Relaxed structures: HfPdSi

In HfPdSi, every Hf atom was replaced by Sc, Nb or Ta. Each began in the structure of HfPdSi, and the atoms and the lattice relaxed within its symmetry.

ScPdSi (Pnma), relaxed in PBEsol (VASP):
{"group": "Pnma", "cell": {"a": 6.512, "b": 3.974, "c": 7.477}, "sites": [["Pd", "4c", 0.1583, 0.25, 0.4328], ["Sc", "4c", 0.0177, 0.25, 0.8146], ["Si", "4c", 0.2246, 0.75, 0.6162]]}

NbPdSi (Pnma), relaxed in PBEsol (VASP):
{"group": "Pnma", "cell": {"a": 6.404, "b": 3.744, "c": 7.414}, "sites": [["Nb", "4c", 0.0275, 0.25, 0.8351], ["Pd", "4c", 0.1484, 0.25, 0.4377], ["Si", "4c", 0.2317, 0.75, 0.6301]]}

NbPdSi (Pnma), held on the lattice of HfPdSi, relaxed in PBEsol (VASP):
{"group": "Pnma", "cell": {"a": 6.529, "b": 3.844, "c": 7.522}, "sites": [["Nb", "4c", 0.027, 0.25, 0.8356], ["Pd", "4c", 0.149, 0.25, 0.4375], ["Si", "4c", 0.2311, 0.75, 0.629]]}
